Cubic MnAuNiIn from first principles

This crystal was built from MnPtNiIn (F-43m; itself made from Ni2MnGa by substitution) by replacing Pt by Au, then rearranging the Mn and In atoms into a pattern of space group P-43m.

Method
The geometry is from PBEsol (VASP, 500 eV cutoff) under symmetry constraints. Values from the machine-learned potential PET-OMat-S follow a separate relaxation.

Computing times, on virtual CPUs of a shared server
Method | k-points | One run
PBEsol (VASP) | 5×5×5 | 2.7 min on 6 CPUs
PET-OMat-S | n/a | under 1 s on 1 CPU
One run is the wall time to compute the 16-atom cell from scratch, at fixed geometry with those k-points, plus any analysis of its bands, orbitals and charges, which differs between methods.

The density of states is a broadened average over interpolated bands, and can be 20% or more from the value at the Fermi level itself. The formation energy's elemental references include antiferromagnetic fcc Mn. Bulk MnAuNiIn (P-43m order) was computed with parallel spins. At its relaxed geometry under PBEsol, one antiparallel start ends about 90 meV per magnetic atom higher, and no other order was tried.

Structure
{"space_group": "P-43m (No. 215)", "abc_angstrom": [6.274, 6.274, 6.274], "angles": [90, 90, 90], "sites": [["Mn", "3c", 0, 0.5, 0.5], ["In", "1a", 0, 0, 0], ["Ni", "4e", 0.272, 0.272, 0.728], ["In", "3d", 0, 0, 0.5], ["Mn", "1b", 0.5, 0.5, 0.5], ["Au", "4e", 0.2645, 0.2645, 0.2645]]}

Properties
Property | Method and value
Formation energy (eV/atom) | PBEsol gives −0.014, PET-OMat-S gives −0.051
Spin moment per atom (μB) | PBEsol gives 0.99
Volume per atom (Å³) | PBEsol gives 15.44, PET-OMat-S gives 16.21
Bulk modulus (GPa) | PET-OMat-S gives 108
Density of states within 0.4 eV of E_F (states/eV per atom) | PBEsol gives 0.48

It has no band gap in PBEsol.

Stability
At 0 K, PET-OMat-S finds no imaginary vibration at the zone centre. In PBEsol another ordering, of space group F-43m, lies 3 meV/atom lower.